Crystal record: Fe4AuGeC2 (P-6m2)

Fe4AuGeC2 was modelled from Cr4AuGeC2 (P-6m2) by replacing Cr by Fe.

How was it computed?
The geometry is from PBEsol (our DFT code, 420 eV cutoff) under symmetry constraints. Values from the hybrid HISS (our DFT code) follow a separate relaxation.

Computing times, on virtual CPUs of a shared AMD EPYC server
Method | k-points | One run
PBEsol (our DFT code) | 16×16×3 | 87 s on 1 CPU
r2SCAN (our DFT code) | 16×16×3 | 1.9 min on 1 CPU
rMS-RPBEl (VASP) | 16×16×3 | not given
HISS (our DFT code) | 13×13×3 | 3.8 min on 16 CPUs
PBEsol+DMFT (w2dynamics) | 18×18×4 | not given
One run is the wall time to compute the 8-atom cell from scratch, at fixed geometry with those k-points, plus any analysis of its bands, orbitals and charges, which differs between methods. DMFT's k-points and times are for primitive cells, which can have fewer atoms, and one run covers its bands and all the iterations of its loop.

The formation energy's elemental references include diamond-cubic C. HISS tends to make a metal's bands too wide and its moments too large, so a GGA is often nearer to measurement. HISS is a doubly range-separated hybrid on PBE, with exact exchange only at middle range. Bulk Fe4AuGeC2 was computed with parallel spins. At its relaxed geometry under PBEsol, the lower of two antiparallel starts ends within 15 meV per magnetic atom, so the true order is left open.

What does the calculation predict?
Property | PBEsol | HISS
Formation energy (eV/atom) | 0.005 | n/a
Spin moment per atom (μB) | 0.62 | 1.49
Volume per atom (Å³) | 10.74 | n/a
Bulk modulus (GPa) | 214 | n/a

It has no band gap in PBEsol, and the states at the Fermi level are mainly Fe d. It has none in HISS either. r2SCAN in our DFT code disagrees on the formation energy, giving 0.231 eV/atom. Dynamical mean-field theory (PBEsol+DMFT in w2dynamics; U = 6.6 eV and J = 0.82 eV on Fe d) describes the paramagnet at 600 K. Such results depend on U and J. The paramagnet is a metal whose quasiparticles are damped, so its mass enhancement is rough. It has a mass enhancement of 2.5 and unscreened d moments of up to 1.2 μB.

What is known of its stability?
At 0 K, PBEsol finds no imaginary vibration at the zone centre, though r2SCAN in our DFT code finds almost no stiffness against one strain.

Where are the atoms?
The crystal is hexagonal (P-6m2). Its primitive cell in JSON:
{"lattice_angstrom": [[2.8682, 0.0, 0.0], [-1.4341, 2.4839, 0.0], [0.0, 0.0, 12.0652]], "species": ["C", "C", "Fe", "Fe", "Fe", "Fe", "Ge", "Au"], "fractional": [[0.6667, 0.3333, 0.2602], [0.6667, 0.3333, 0.7398], [0.0, 0.0, 0.3418], [0.0, 0.0, 0.6582], [0.3333, 0.6667, 0.183], [0.3333, 0.6667, 0.817], [0.3333, 0.6667, 0.5], [0.0, 0.0, 0.0]]}